Relaxed structures: NaSi2

One point defect at a time was put into NaSi2: Na-on-Si antisite; Na vacancy. The perfect cell has 24 atoms. Its lattice was held, and the atoms relaxed.

NaSi2 (P4132), relaxed in r2SCAN (VASP):
{"group": "P4_132", "cell": {"a": 6.362}, "sites": [["Na", "4a", 0.125, 0.625, 0.875], ["Si", "8c", 0.0837, 0.0837, 0.0837]]}

A neutral Na-on-Si antisite in NaSi2 (P4132), 24-atom cell, relaxed in r2SCAN (VASP):
{"group": "R3", "cell": {"a": 8.997, "c": 22.038}, "sites": [["Na", "3a", 0, 0, 0.2932], ["Na", "3a", 0, 0, 0.6408], ["Na", "3a", 0, 0, 0.8145], ["Na", "9b", 0.0621, 0.6849, 0.228], ["Na", "9b", 0.0917, 0.6717, 0.7255], ["Si", "3a", 0, 0, 0.1599], ["Si", "3a", 0, 0, 0.4895], ["Si", "3a", 0, 0, 0.9616], ["Si", "9b", 0.0114, 0.4416, 0.0163], ["Si", "9b", 0.0157, 0.2621, 0.9446], ["Si", "9b", 0.0384, 0.2597, 0.45], ["Si", "9b", 0.1134, 0.3855, 0.8491]]}

A neutral Na-on-Si antisite in NaSi2 (P4132), 24-atom cell, relaxed in PBEsol (GPAW):
{"group": "R3", "cell": {"a": 9.004, "c": 22.055}, "sites": [["Na", "3a", 0, 0, 0.2923], ["Na", "3a", 0, 0, 0.6424], ["Na", "3a", 0, 0, 0.8139], ["Na", "9b", 0.06, 0.6835, 0.2287], ["Na", "9b", 0.0927, 0.6743, 0.7251], ["Si", "3a", 0, 0, 0.1579], ["Si", "3a", 0, 0, 0.492], ["Si", "3a", 0, 0, 0.9614], ["Si", "9b", 0.0123, 0.4441, 0.0163], ["Si", "9b", 0.0145, 0.262, 0.9444], ["Si", "9b", 0.0358, 0.2561, 0.4501], ["Si", "9b", 0.1138, 0.3856, 0.8487]]}

A neutral Na vacancy in NaSi2 (P4132), 24-atom cell, relaxed in r2SCAN (VASP):
{"group": "R32", "cell": {"a": 8.997, "c": 22.038}, "sites": [["Na", "3b", 0, 0, 0.5], ["Na", "18f", 0.0091, 0.7534, 0.7494], ["Si", "6c", 0, 0, 0.1404], ["Si", "6c", 0, 0, 0.354], ["Si", "18f", 0.0508, 0.2761, 0.631], ["Si", "18f", 0.0543, 0.4457, 0.7992]]}

A neutral Na vacancy in NaSi2 (P4132), 24-atom cell, relaxed in PBEsol (GPAW):
{"group": "R32", "cell": {"a": 9.004, "c": 22.055}, "sites": [["Na", "3b", 0, 0, 0.5], ["Na", "18f", 0.0061, 0.7514, 0.7492], ["Si", "6c", 0, 0, 0.1433], ["Si", "6c", 0, 0, 0.3548], ["Si", "18f", 0.0541, 0.446, 0.7992], ["Si", "18f", 0.0545, 0.4437, 0.2984]]}
